Relaxed structures: In

Films of In with (111) faces were cut to different thicknesses. Each has the bulk's composition, and bare surfaces. The in-plane lattice was held at the bulk's, and all atoms relaxed.

The (111) surface of In (Im-3m), 5.5 Å film, relaxed in PBE (Quantum ESPRESSO):
5
Lattice="5.3909 0 0 -2.6955 4.6687 0 0 0 17.4123" pbc="T T F"
In 2.695 1.556 7.104
In 0 3.112 7.103
In 0 0 8.706
In 2.695 1.556 10.309
In 0 3.112 10.308

The (111) surface of In (Im-3m), 6.6 Å film, relaxed in PBE (Quantum ESPRESSO):
6
Lattice="5.3909 0 0 -2.6955 4.6687 0 0 0 18.5154" pbc="T T F"
In 0 3.112 6.79
In 2.695 1.556 7.632
In 0 0 8.368
In 0 3.112 10.147
In 2.695 1.556 10.884
In 0 0 11.726

The (111) surface of In (Im-3m), 7.7 Å film, relaxed in PBE (Quantum ESPRESSO):
7
Lattice="5.3909 0 0 -2.6955 4.6687 0 0 0 19.6185" pbc="T T F"
In 0 3.112 6.64
In 2.695 1.556 7.836
In 0 0 8.431
In 0 3.112 9.809
In 2.695 1.556 11.187
In 0 0 11.782
In 0 3.112 12.978

The (111) surface of In (Im-3m), 8.8 Å film, relaxed in PBE (Quantum ESPRESSO):
8
Lattice="5.3909 0 0 -2.6955 4.6687 0 0 0 20.7216" pbc="T T F"
In 0 3.112 6.699
In 2.695 1.556 7.581
In 0 0 8.683
In 0 3.112 9.904
In 2.695 1.556 10.817
In 0 0 12.039
In 0 3.112 13.141
In 2.695 1.556 14.022
